Relaxed structures: GaSb

Biaxial strain was applied to GaSb in the (110) plane. Positive strain is tensile. The atoms and the rest of the lattice relaxed, so that the only stress is the imposed one.

GaSb (F-43m), relaxed in PBE+D3 (VASP):
{"group": "F-43m", "cell": {"a": 6.169}, "sites": [["Ga", "4a", 0, 0, 0], ["Sb", "4d", 0.25, 0.25, 0.75]]}

GaSb (F-43m), -0.75% biaxial strain in the (110) plane, relaxed in PBEsol (Quantum ESPRESSO) (doubtful):
{"group": "Imm2", "cell": {"a": 4.287, "b": 4.33, "c": 6.063}, "sites": [["Ga", "2a", 0, 0, 0.0007], ["Sb", "2b", 0, 0.5, 0.2493]]}

GaSb (F-43m), -0.75% biaxial strain in the (110) plane, relaxed in PBE+D3 (VASP):
{"group": "Imm2", "cell": {"a": 4.33, "b": 4.382, "c": 6.123}, "sites": [["Ga", "2a", 0, 0, 0.001], ["Sb", "2b", 0, 0.5, 0.249]]}

GaSb (F-43m), -0.75% biaxial strain in the (110) plane, relaxed in LAK (VASP):
{"group": "Imm2", "cell": {"a": 4.391, "b": 4.44, "c": 6.21}, "sites": [["Ga", "2a", 0, 0, 0.9995], ["Sb", "2b", 0, 0.5, 0.7505]]}

GaSb (F-43m), +0.75% biaxial strain in the (110) plane, relaxed in PBEsol (Quantum ESPRESSO):
{"group": "Imm2", "cell": {"a": 4.3, "b": 4.352, "c": 6.155}, "sites": [["Ga", "2a", 0, 0, 0.999], ["Sb", "2b", 0, 0.5, 0.751]]}

GaSb (F-43m), +0.75% biaxial strain in the (110) plane, relaxed in PBE+D3 (VASP):
{"group": "Imm2", "cell": {"a": 4.343, "b": 4.395, "c": 6.216}, "sites": [["Ga", "2a", 0, 0, 0.9991], ["Sb", "2b", 0, 0.5, 0.7509]]}

GaSb (F-43m), +0.75% biaxial strain in the (110) plane, relaxed in LAK (VASP):
{"group": "Imm2", "cell": {"a": 4.411, "b": 4.457, "c": 6.303}, "sites": [["Ga", "2a", 0, 0, 0.0007], ["Sb", "2b", 0, 0.5, 0.2493]]}

GaSb (F-43m), +1.5% biaxial strain in the (110) plane, relaxed in PBE+D3 (VASP):
{"group": "Imm2", "cell": {"a": 4.327, "b": 4.428, "c": 6.262}, "sites": [["Ga", "2a", 0, 0, 0.0017], ["Sb", "2b", 0, 0.5, 0.2483]]}

GaSb (F-43m), +1.5% biaxial strain in the (110) plane, relaxed in LAK (VASP):
{"group": "Imm2", "cell": {"a": 4.4, "b": 4.49, "c": 6.35}, "sites": [["Ga", "2a", 0, 0, 0.0011], ["Sb", "2b", 0, 0.5, 0.2489]]}

GaSb (F-43m), +1.5% biaxial strain in the (110) plane, other dimensions held, relaxed in PBEsol (Quantum ESPRESSO):
{"group": "Imm2", "cell": {"a": 4.32, "b": 4.385, "c": 6.201}, "sites": [["Ga", "2a", 0, 0, 0.0011], ["Sb", "2b", 0, 0.5, 0.2489]]}

GaSb (F-43m), +1.5% biaxial strain in the (110) plane, other dimensions held, relaxed in PBE+D3 (VASP):
{"group": "Imm2", "cell": {"a": 4.362, "b": 4.428, "c": 6.262}, "sites": [["Ga", "2a", 0, 0, 0.0011], ["Sb", "2b", 0, 0.5, 0.2489]]}

GaSb (F-43m), +1.5% biaxial strain in the (110) plane, other dimensions held, relaxed in LAK (VASP):
{"group": "Imm2", "cell": {"a": 4.424, "b": 4.49, "c": 6.35}, "sites": [["Ga", "2a", 0, 0, 0.0009], ["Sb", "2b", 0, 0.5, 0.2491]]}
